Relaxed structures: Pb2ZrTiO6

Hydrostatic pressure was applied to Pb2ZrTiO6. The atoms and the lattice relaxed at each pressure.

Pb2ZrTiO6 (P4/mmm), at 2.5 GPa, relaxed in PBE (VASP):
{"group": "P4/mmm", "cell": {"a": 5.721, "c": 4.086}, "sites": [["O", "1a", 0, 0, 0], ["O", "1c", 0.5, 0.5, 0], ["O", "4k", 0.2418, 0.2418, 0.5], ["Pb", "2f", 0, 0.5, 0], ["Ti", "1b", 0, 0, 0.5], ["Zr", "1d", 0.5, 0.5, 0.5]]}

Pb2ZrTiO6 (P4/mmm), at 5 GPa, relaxed in PBE (VASP):
{"group": "P4/mmm", "cell": {"a": 5.695, "c": 4.067}, "sites": [["O", "1a", 0, 0, 0], ["O", "1c", 0.5, 0.5, 0], ["O", "4k", 0.2418, 0.2418, 0.5], ["Pb", "2f", 0, 0.5, 0], ["Ti", "1b", 0, 0, 0.5], ["Zr", "1d", 0.5, 0.5, 0.5]]}

Pb2ZrTiO6 (P4/mmm), at 7.5 GPa, relaxed in PBE (VASP):
{"group": "P4/mmm", "cell": {"a": 5.671, "c": 4.048}, "sites": [["O", "1a", 0, 0, 0], ["O", "1c", 0.5, 0.5, 0], ["O", "4k", 0.2418, 0.2418, 0.5], ["Pb", "2f", 0, 0.5, 0], ["Ti", "1b", 0, 0, 0.5], ["Zr", "1d", 0.5, 0.5, 0.5]]}

Pb2ZrTiO6 (P4/mmm), at 10 GPa, relaxed in PBE (VASP):
{"group": "P4/mmm", "cell": {"a": 5.648, "c": 4.031}, "sites": [["O", "1a", 0, 0, 0], ["O", "1c", 0.5, 0.5, 0], ["O", "4k", 0.2418, 0.2418, 0.5], ["Pb", "2f", 0, 0.5, 0], ["Ti", "1b", 0, 0, 0.5], ["Zr", "1d", 0.5, 0.5, 0.5]]}
